Tetragonal Pd2NiP from first principles

The starting structure is that of Pd3As (I-4), with the Pd on one of its sites replaced by Ni, and As replaced by P.

Method
VASP relaxed the atoms and the lattice in PBE, with PBE PAW potentials (P, Ni_pv, Pd), a 520 eV cutoff, Gaussian smearing of 0.1 eV and 6×6×6 k-points along the computed cell's own vectors. The spins are collinear and spin–orbit coupling is left out, so no moment has an orbital part. An atom's moment is the part within a sphere round it, so the atoms' moments needn't add up to the cell's.

Computing times, on virtual CPUs of a shared Intel Xeon server
Method | k-points | Work | Runs | Total CPU time
PBE (VASP) | 6×6×6 | 1 cell of 16 atoms, relaxed | 6 | 3.2 h
A total includes any relaxation, mostly from another method's geometry, and further runs for band edges, spin states, other properties or references, whose cells and meshes can differ.

The PBE formation energy is against the pure elements, each relaxed by the same method, and has no fitted corrections. In a test on known compounds, such values lay typically 0.05 eV per atom from measured enthalpies, and over 0.18 in one case of ten. It doesn't show whether the crystal is stable against other compounds.

Results
Net spin moment of the 16-atom cell: PBE gives 0.00 μB
Formation energy: PBE gives −0.409 eV/atom
Volume: PBE gives 13.39 Å³ per atom

In PBE the state given has no atom with a moment of 0.1 μB or more, and no gap or one of under 0.1 eV. Its spins started with sizes of 1.5 μB on Ni. The crystal was first relaxed from a start with parallel spins, and two other patterns of signs were then tried at that geometry. Both ended with much the same moments as the first. An order that wasn't tried may lie lower. The relaxation kept the symmetry of the atoms and their starting spins. Any distortions of under 0.02 Å were then averaged out.

Structure
The crystal is tetragonal, I-4 (No. 82), with a = 9.547 Å, c = 4.702 Å. These and the sites are of the conventional cell, and the computed one has 16 atoms.

Element | Site | Position | Spin moment in PBE (μB)
P | 8g | 0.2814, 0.0577, 0.0173 | 0.00
Ni | 8g | 0.3328, 0.2806, 0.2565 | 0.00
Pd | 8g | 0.0800, 0.1194, 0.2616 | 0.00
Pd | 8g | 0.1373, 0.4604, 0.0158 | 0.00